Computed properties of GaNbO4 (Cmcm)

GaNbO4 was derived from ScVO4 (Cmcm) by replacing Sc by Lu, then replacing V by Nb, then replacing Lu by Ga.

Method
The geometry is from r2SCAN (our DFT code, 500 eV cutoff) under symmetry constraints. Single-point runs followed with the hybrid HSE06 (our DFT code). Values from PBEsol (our DFT code) follow a separate relaxation.

Computing times, on virtual CPUs of a shared AMD EPYC server
Method | k-points | One run
r2SCAN (our DFT code) | 6×6×4 | 37 s on 1 CPU
PBEsol (our DFT code) | 6×6×4 | 23 s on 1 CPU
r2SCAN+D3(BJ) (our DFT code) | 6×6×4 | 21 s on 1 CPU
TASK (VASP) | 6×6×4 | not given
HISS (our DFT code) | 3×3×2 | 34 s on 1 CPU
HSE06 (our DFT code) | 3×3×2 | 29 s on 1 CPU
HSE06+BSE (VASP) | 5×5×3 | not given
One run is the wall time to compute the 12-atom cell from scratch, at fixed geometry with those k-points, plus any analysis of its bands, orbitals and charges, which differs between methods. The time of a method with +BSE in its name includes its semilocal bands and screening, but not the run whose gap it borrows.

Structure
The crystal is orthorhombic (Cmcm). Its primitive cell in POSCAR format:
GaNbO4
1.0
2.8762 -4.3181 0
2.8762 4.3181 0
0 0 6.0465
O Ga Nb
8 2 2
Direct
0.7761 0.2239 0.5158
0.2239 0.7761 0.4842
0.2239 0.7761 0.0158
0.7761 0.2239 0.9842
0.2476 0.2148 0.75
0.7524 0.7852 0.25
0.2148 0.2476 0.25
0.7852 0.7524 0.75
0 0 0.5
0 0 0
0.6488 0.3512 0.75
0.3512 0.6488 0.25

Nb has 4 O at 1.79 to 1.92 Å; Ga has 6 O at 1.94 to 2.02 Å.

Properties
Property | r2SCAN | HSE06 | PBEsol
Band gap (eV) | 4.18 | 5.21 | 3.52
Formation energy (eV/atom) | −2.427 | n/a | −2.255
Volume per atom (Å³) | 12.52 | n/a | 12.53
Mean static permittivity | 10.0 | n/a | 10.4
Bulk modulus (GPa) | n/a | n/a | 88
Harmonic-mean electron mass (m_e) | 0.913 | n/a | n/a

In r2SCAN the gap is indirect; the valence edge is mainly O p. Excitons were added by the Bethe-Salpeter equation (HSE06+BSE, in VASP), on PBEsol bands moved rigidly to the gap of HSE06. In tests, such excitons' binding energies lay up to 35% above those of published calculations. The ions are held still. In a polar crystal their screening weakens the real binding, at times severalfold if it is well under 1 eV. The equation's k-mesh and limited bands can put its refractive index 5% off, or 10% near the absorption edge. HSE06's gap is often 1 to 3 eV too narrow in a wide-gap crystal, and about 1 eV in a thin film, which puts the excitons too low by as much, and an index up to 15% too high. In HSE06+BSE, the lowest direct exciton's binding energy is 0.90 eV, the lowest bright exciton's energy is 4.83 eV and the mean refractive index at 589 nm is 2.08. The binding energy counts from the smallest direct gap, and that exciton is dark or weak.

Experiment
A sample of this composition has been made, with a cell that fits C2/m (Morosin et al., 1965).

Stability
At 0 K, r2SCAN finds no imaginary vibration at the zone centre.